Relaxed structures: MgV2O4

The crystal structure of MgV2O4 was changed from Imma to Fd-3m or Cmcm. The composition was held, and the atoms and the lattice relaxed within each structure's symmetry.

MgV2O4 (Fd-3m), spin-polarized, not the ground state, relaxed in PBE (VASP):
{"group": "Fd-3m", "origin": 2, "cell": {"a": 8.451}, "sites": [["Mg", "8a", 0.125, 0.125, 0.125], ["O", "32e", 0.0095, 0.0095, 0.7405], ["V", "16d", 0, 0, 0.5]]}

MgV2O4 (Cmcm), spin-polarized, relaxed in PBE (VASP):
{"group": "Cmcm", "cell": {"a": 2.823, "b": 9.638, "c": 9.904}, "sites": [["Mg", "4c", 0, 0.3829, 0.25], ["O", "4b", 0, 0.5, 0], ["O", "4c", 0, 0.0392, 0.25], ["O", "8f", 0, 0.2252, 0.6164], ["V", "8f", 0, 0.1308, 0.0727]]}
